Relaxed structures: WMo

The outermost plane of Mo on both faces of a (010) film of WMo was replaced by Nb, Ru or Ta. The film has 8 atoms in its cell. They relaxed, at the in-plane lattice that an earlier step gave it.

A (010) film of WMo, about 9 Å thick ({110} on the underlying cubic axes), relaxed in PBEsol (VASP):
8
Lattice="4.45 0 0 0 3.141 0 0 0 19.6634" pbc="T T F"
Mo 2.225 0 6.573
W 0 1.571 6.571
W 0 0 8.719
Mo 2.225 1.571 8.707
W 0 1.571 10.944
Mo 2.225 0 10.957
W 0 0 13.093
Mo 2.225 1.571 13.09

A (010) film of WMo, about 9 Å thick ({110} on the underlying cubic axes), with Nb for the outermost Mo, relaxed in PBEsol (VASP) (doubtful: the result may have an error that comes from the set-up or the analysis):
8
Lattice="4.45 0 0 0 3.141 0 0 0 19.5222" pbc="T T F"
Nb 2.225 0 6.382
W 0 1.571 6.517
W 0 0 8.632
Mo 2.225 1.571 8.67
Mo 2.225 0 10.852
W 0 1.571 10.89
W 0 0 13.005
Nb 2.225 1.571 13.14

A (010) film of WMo, about 9 Å thick ({110} on the underlying cubic axes), with Ru for the outermost Mo, relaxed in PBEsol (VASP):
8
Lattice="4.45 0 0 0 3.141 0 0 0 19.5222" pbc="T T F"
W 0 1.571 6.484
Ru 2.225 0 6.594
W 0 0 8.614
Mo 2.225 1.571 8.651
Mo 2.225 0 10.871
W 0 1.571 10.908
Ru 2.225 1.571 12.928
W 0 0 13.039

A (010) film of WMo, about 9 Å thick ({110} on the underlying cubic axes), with Ta for the outermost Mo, relaxed in PBEsol (VASP) (doubtful: the result may have an error that comes from the set-up or the analysis):
8
Lattice="4.45 0 0 0 3.141 0 0 0 19.5222" pbc="T T F"
Ta 2.225 0 6.405
W 0 1.571 6.499
W 0 0 8.628
Mo 2.225 1.571 8.673
Mo 2.225 0 10.849
W 0 1.571 10.894
W 0 0 13.024
Ta 2.225 1.571 13.117
